Relaxed structures: Sc3Ga5BAl3N12

In Sc3Ga5BAl3N12, a fraction x of the Ga atoms was replaced by In. Every composition used one cell of 24 atoms with 5 of these sites, and the atoms and the lattice relaxed.

Sc3Ga5BAl3N12 (P31m), relaxed in LDA (VASP):
{"group": "P31m", "cell": {"a": 5.468, "c": 10.227}, "sites": [["Al", "3c", 0, 0.6707, 0.4927], ["B", "1a", 0, 0, 0.2692], ["Ga", "1a", 0, 0, 0.7393], ["Ga", "2b", "1/3", "2/3", 0.2602], ["Ga", "2b", "1/3", "2/3", 0.7396], ["N", "1a", 0, 0, 0.4267], ["N", "1a", 0, 0, 0.9245], ["N", "2b", "1/3", "2/3", 0.4466], ["N", "2b", "1/3", "2/3", 0.9297], ["N", "3c", 0, 0.6683, 0.6779], ["N", "3c", 0, 0.7162, 0.2128], ["Sc", "3c", 0, 0.6719, 0.0061]]}

Sc3Ga5BAl3N12 (P31m), relaxed in r2SCAN+D3(BJ)-ATM (our DFT code):
{"group": "P31m", "cell": {"a": 5.506, "c": 10.287}, "sites": [["Al", "3c", 0, 0.6704, 0.493], ["B", "1a", 0, 0, 0.27], ["Ga", "1a", 0, 0, 0.7389], ["Ga", "2b", "1/3", "2/3", 0.2613], ["Ga", "2b", "1/3", "2/3", 0.739], ["N", "1a", 0, 0, 0.4275], ["N", "1a", 0, 0, 0.9241], ["N", "2b", "1/3", "2/3", 0.4474], ["N", "2b", "1/3", "2/3", 0.9293], ["N", "3c", 0, 0.6684, 0.6773], ["N", "3c", 0, 0.7149, 0.2129], ["Sc", "3c", 0, 0.6719, 0.0053]]}

Sc3In2Ga3BAl3N12 (P3), relaxed in PBEsol (our DFT code):
{"group": "P3", "cell": {"a": 5.614, "c": 10.408}, "sites": [["Al", "3d", 0.3381, 0.329, 0.4927], ["B", "1c", "2/3", "1/3", 0.2676], ["Ga", "1a", 0, 0, 0.7406], ["Ga", "1b", "1/3", "2/3", 0.2641], ["Ga", "1c", "2/3", "1/3", 0.7399], ["In", "1a", 0, 0, 0.2494], ["In", "1b", "1/3", "2/3", 0.7387], ["N", "1a", 0, 0, 0.4507], ["N", "1a", 0, 0, 0.9332], ["N", "1b", "1/3", "2/3", 0.4522], ["N", "1b", "1/3", "2/3", 0.9452], ["N", "1c", "2/3", "1/3", 0.4246], ["N", "1c", "2/3", "1/3", 0.9241], ["N", "3d", 0.335, 0.3083, 0.675], ["N", "3d", 0.4123, 0.3669, 0.2094], ["Sc", "3d", 0.3424, 0.3327, 0.0062]]}

Sc3In2Ga3BAl3N12 (P3), relaxed in r2SCAN+D3(BJ)-ATM (our DFT code):
{"group": "P3", "cell": {"a": 5.611, "c": 10.409}, "sites": [["Al", "3d", 0.3376, 0.3284, 0.4932], ["B", "1c", "2/3", "1/3", 0.2681], ["Ga", "1a", 0, 0, 0.74], ["Ga", "1b", "1/3", "2/3", 0.2651], ["Ga", "1c", "2/3", "1/3", 0.7393], ["In", "1a", 0, 0, 0.2501], ["In", "1b", "1/3", "2/3", 0.7377], ["N", "1a", 0, 0, 0.4512], ["N", "1a", 0, 0, 0.9323], ["N", "1b", "1/3", "2/3", 0.4529], ["N", "1b", "1/3", "2/3", 0.944], ["N", "1c", "2/3", "1/3", 0.4256], ["N", "1c", "2/3", "1/3", 0.923], ["N", "3d", 0.3351, 0.3077, 0.6746], ["N", "3d", 0.4112, 0.3676, 0.2099], ["Sc", "3d", 0.3426, 0.333, 0.0058]]}

Sc3In3Ga2BAl3N12 (P3), relaxed in PBEsol (our DFT code):
{"group": "P3", "cell": {"a": 5.666, "c": 10.521}, "sites": [["Al", "3d", 0.3371, 0.3367, 0.4894], ["B", "1c", "2/3", "1/3", 0.2688], ["Ga", "1a", 0, 0, 0.2634], ["Ga", "1b", "1/3", "2/3", 0.7393], ["In", "1a", 0, 0, 0.7417], ["In", "1b", "1/3", "2/3", 0.2493], ["In", "1c", "2/3", "1/3", 0.7407], ["N", "1a", 0, 0, 0.4478], ["N", "1a", 0, 0, 0.9468], ["N", "1b", "1/3", "2/3", 0.4473], ["N", "1b", "1/3", "2/3", 0.9321], ["N", "1c", "2/3", "1/3", 0.4253], ["N", "1c", "2/3", "1/3", 0.94], ["N", "3d", 0.0209, 0.6654, 0.6691], ["N", "3d", 0.3794, 0.3007, 0.2106], ["Sc", "3d", 0.3391, 0.3347, 0.0101]]}

Sc3In3Ga2BAl3N12 (P3), relaxed in LDA (VASP):
{"group": "P3", "cell": {"a": 5.622, "c": 10.455}, "sites": [["Al", "3d", 0.337, 0.3366, 0.4894], ["B", "1c", "2/3", "1/3", 0.2689], ["Ga", "1a", 0, 0, 0.2633], ["Ga", "1b", "1/3", "2/3", 0.7393], ["In", "1a", 0, 0, 0.7418], ["In", "1b", "1/3", "2/3", 0.2489], ["In", "1c", "2/3", "1/3", 0.7408], ["N", "1a", 0, 0, 0.4474], ["N", "1a", 0, 0, 0.9464], ["N", "1b", "1/3", "2/3", 0.4468], ["N", "1b", "1/3", "2/3", 0.931], ["N", "1c", "2/3", "1/3", 0.4253], ["N", "1c", "2/3", "1/3", 0.9398], ["N", "3d", 0.0211, 0.6655, 0.6691], ["N", "3d", 0.3789, 0.3004, 0.211], ["Sc", "3d", 0.339, 0.3352, 0.0105]]}

Sc3In3Ga2BAl3N12 (P3), relaxed in r2SCAN+D3(BJ)-ATM (our DFT code):
{"group": "P3", "cell": {"a": 5.663, "c": 10.529}, "sites": [["Al", "3d", 0.0004, 0.6633, 0.4899], ["B", "1c", "2/3", "1/3", 0.2693], ["Ga", "1a", 0, 0, 0.2645], ["Ga", "1b", "1/3", "2/3", 0.7384], ["In", "1a", 0, 0, 0.741], ["In", "1b", "1/3", "2/3", 0.2501], ["In", "1c", "2/3", "1/3", 0.74], ["N", "1a", 0, 0, 0.4482], ["N", "1a", 0, 0, 0.9459], ["N", "1b", "1/3", "2/3", 0.4476], ["N", "1b", "1/3", "2/3", 0.931], ["N", "1c", "2/3", "1/3", 0.4263], ["N", "1c", "2/3", "1/3", 0.9391], ["N", "3d", 0.021, 0.6653, 0.6686], ["N", "3d", 0.3775, 0.3001, 0.2112], ["Sc", "3d", 0.339, 0.3346, 0.0099]]}

Sc3In4GaBAl3N12 (P3), relaxed in r2SCAN+D3(BJ)-ATM (our DFT code):
{"group": "P3", "cell": {"a": 5.723, "c": 10.578}, "sites": [["Al", "3d", 0.0003, 0.6624, 0.4939], ["B", "1c", "2/3", "1/3", 0.2639], ["Ga", "1b", "1/3", "2/3", 0.7395], ["In", "1a", 0, 0, 0.2559], ["In", "1a", 0, 0, 0.742], ["In", "1b", "1/3", "2/3", 0.2536], ["In", "1c", "2/3", "1/3", 0.739], ["N", "1a", 0, 0, 0.4576], ["N", "1a", 0, 0, 0.9494], ["N", "1b", "1/3", "2/3", 0.4516], ["N", "1b", "1/3", "2/3", 0.9296], ["N", "1c", "2/3", "1/3", 0.4276], ["N", "1c", "2/3", "1/3", 0.9371], ["N", "3d", 0.0216, 0.6655, 0.6719], ["N", "3d", 0.4037, 0.333, 0.2056], ["Sc", "3d", 0.3431, 0.3387, 0.0064]]}

Sc3In5BAl3N12 (P31m), relaxed in PBEsol (our DFT code):
{"group": "P31m", "cell": {"a": 5.776, "c": 10.666}, "sites": [["Al", "3c", 0, 0.6708, 0.4892], ["B", "1a", 0, 0, 0.2662], ["In", "1a", 0, 0, 0.7408], ["In", "2b", "1/3", "2/3", 0.2533], ["In", "2b", "1/3", "2/3", 0.743], ["N", "1a", 0, 0, 0.4223], ["N", "1a", 0, 0, 0.9383], ["N", "2b", "1/3", "2/3", 0.4519], ["N", "2b", "1/3", "2/3", 0.9496], ["N", "3c", 0, 0.6678, 0.6658], ["N", "3c", 0, 0.739, 0.2065], ["Sc", "3c", 0, 0.6763, 0.0109]]}

Sc3In5BAl3N12 (P31m), relaxed in LDA (VASP):
{"group": "P31m", "cell": {"a": 5.734, "c": 10.597}, "sites": [["Al", "3c", 0, 0.6706, 0.4892], ["B", "1a", 0, 0, 0.2665], ["In", "1a", 0, 0, 0.7408], ["In", "2b", "1/3", "2/3", 0.2528], ["In", "2b", "1/3", "2/3", 0.7431], ["N", "1a", 0, 0, 0.4224], ["N", "1a", 0, 0, 0.9381], ["N", "2b", "1/3", "2/3", 0.4514], ["N", "2b", "1/3", "2/3", 0.9491], ["N", "3c", 0, 0.6677, 0.6658], ["N", "3c", 0, 0.7389, 0.2069], ["Sc", "3c", 0, 0.6762, 0.0112]]}

Sc3In5BAl3N12 (P31m), relaxed in r2SCAN+D3(BJ)-ATM (our DFT code):
{"group": "P31m", "cell": {"a": 5.776, "c": 10.681}, "sites": [["Al", "3c", 0, 0.6703, 0.4899], ["B", "1a", 0, 0, 0.2661], ["In", "1a", 0, 0, 0.74], ["In", "2b", "1/3", "2/3", 0.2542], ["In", "2b", "1/3", "2/3", 0.7422], ["N", "1a", 0, 0, 0.4232], ["N", "1a", 0, 0, 0.9373], ["N", "2b", "1/3", "2/3", 0.4523], ["N", "2b", "1/3", "2/3", 0.9488], ["N", "3c", 0, 0.6678, 0.6653], ["N", "3c", 0, 0.7376, 0.2069], ["Sc", "3c", 0, 0.6766, 0.0107]]}
